Nb2Ru2CN (Pm)

Nb2Ru2CN was derived from Mo2Ru2CN (Pm; itself made from Mo2N by substitution) by replacing Mo by Nb.

The geometry is from r2SCAN (our DFT code, 500 eV cutoff) under symmetry constraints. Values from PBEsol (our DFT code) follow a separate relaxation.

Computing times, on virtual CPUs of a shared AMD EPYC server
Method | k-points | One run
r2SCAN (our DFT code) | 8×12×7 | 1.7 min on 1 CPU
PBEsol (our DFT code) | 8×12×7 | 63 s on 1 CPU
r2SCAN+SOC (our DFT code) | 8×12×7 | 2 min on 2 CPUs
HSE06 (our DFT code) | 7×10×6 | 70 s on 4 CPUs
HISS (our DFT code) | 7×10×6 | 69 s on 4 CPUs
One run is the wall time to compute the 6-atom cell from scratch, at fixed geometry with those k-points, plus any analysis of its bands, orbitals and charges, which differs between methods.

The formation energy's elemental references include diamond-cubic C. The plasma energy is the unscreened one, from the bands' slopes on the Fermi surface, which was sampled on a fine grid of its own, and not on the k-mesh. It is not the plasmon's energy, which is shifted by transitions between bands. Among metals that have been measured, Drude fits to optical data mostly come within 10% of such values for simple and noble metals. They are up to about 40% lower for transition metals and their compounds, and lower still for strongly correlated ones. The mean over directions is a root mean square. The resistivity is only the part that phonons cause in a perfect, ordered crystal, by the Boltzmann equation with harmonic phonons and no thermal expansion. In tests, half of 74 compounds measured 1.1 to 2 times r2SCAN's value, or 1.2 to 2.1 times PBEsol's, in part from their defects. A quarter measured more, carbides often several times as much, and a few about a third less than was computed. With a mean free path under about 3 nm a real metal's resistivity begins to saturate. That is left out, and may be why PBEsol puts titanium's and vanadium's about 25% high. The mean over directions is the inverse of the mean conductivity, and is near a polycrystal's value.

The crystal is monoclinic (Pm). Its primitive cell in POSCAR format:
Nb2Ru2CN
1.0
4.8955 0 -0.2028
0 3.0904 0
-1.8307 0 5.0649
C N Nb Ru
1 1 2 2
Direct
0.5386 0.5 0.0099
0.0248 0 0.0181
0.225 0 0.7518
0.2568 0.5 0.2521
0.7592 0 0.2613
0.6957 0.5 0.7068

Method | Formation energy (eV/atom) | Volume per atom (Å³) | Resistivity from phonons at 300 K (mean over directions), in μΩ cm | Drude plasma energy (mean over directions), in eV
r2SCAN | −0.245 | 12.58 | n/a | 2.97
PBEsol | −0.235 | 12.14 | 72.5 | 3.32

It has no band gap in r2SCAN, and the states at the Fermi level are mainly Ru d and Nb d. It has none in HSE06 or HISS either. VdW-DF2 in the program VASP disagrees on the volume per atom, giving 13.81 Å³.

At 0 K, PBEsol finds no imaginary vibration in a supercell of 180 atoms.